Computed properties of Bi2Y2Te3S3 (Pm)

Bi2Y2Te3S3 was built from BiInSe3 (R3m) by replacing Se by S, then replacing 50% of the S by Te in an ordered pattern, then replacing In by Y.

The geometry is from HSE06+D3 (VASP, 450 eV cutoff) under symmetry constraints. Single-point runs followed with the hybrid sX-LDA (VASP). Values from r2SCAN+D3(BJ) (our DFT code) and r2SCAN+rVV10 (our DFT code) follow a separate relaxation.

Computing times, on virtual CPUs of a shared AMD EPYC server
Method | k-points | One run
HSE06+D3 (VASP) | 4×3×2 | not given
r2SCAN+D3(BJ) (our DFT code) | 6×4×3 | 2.1 min on 1 CPU
r2SCAN+rVV10 (our DFT code) | 6×4×3 | 80 s on 1 CPU
sX-LDA (VASP) | 4×2×2 | not given
One run is the wall time to compute the 10-atom cell from scratch, at fixed geometry with those k-points, plus any analysis of its bands, orbitals and charges, which differs between methods. Semilocal runs correct the energies, forces and stresses of HSE06+D3 (VASP) for a coarse k-mesh, and a single run's time leaves them out.

Spin-orbit coupling is left out of the properties listed below, though the crystal holds Bi and Te. The formation energy's elemental references include the S8 molecule. HSE06+D3 (VASP): In tests on layered crystals, this functional mostly had a layer's own lattice within 1%, but put the layers 2 to 3% too far apart. sX-LDA is the LDA with full exact exchange under Thomas-Fermi (exponential) screening. This is VASP's form of it, with one range for all crystals, so its errors needn't be those of other published forms. sX-LDA typically makes a semiconductor's gap 0.5 eV too narrow. The HSE06+D3 k-mesh is coarse, which can put its gap about 0.05 eV off.

The crystal is monoclinic (Pm). Its primitive cell in POSCAR format:
Bi2Y2Te3S3
1.0
4.1624 0 0
0 -7.1451 -0.2734
0 2.0459 -10.0735
S Te Y Bi
3 3 2 2
Direct
0.5 0.8662 0.1274
0.5 0.0831 0.7887
0.5 0.3576 0.5131
0 0.3609 0.1945
0 0.5997 0.8097
0 0.8453 0.4416
0 0.2133 0.6234
0.5 0.7216 0.6141
0 0.9937 0.9914
0.5 0.5018 0.0256

Property | HSE06+D3 | r2SCAN+D3(BJ) | r2SCAN+rVV10 | sX-LDA
Band gap (eV) | 1.16 | 0.88 | 0.86 | 0.90
Formation energy (eV/atom) | n/a | −1.161 | −1.154 | n/a
Volume per atom (Å³) | 30.19 | 30.13 | 30.16 | n/a
Harmonic-mean electron mass (m_e) | n/a | 0.423 | 0.416 | n/a
Harmonic-mean hole mass (m_e) | n/a | 0.54 | 0.53 | n/a

rVV10 in our DFT code disagrees on the band gap, giving 0.56 eV.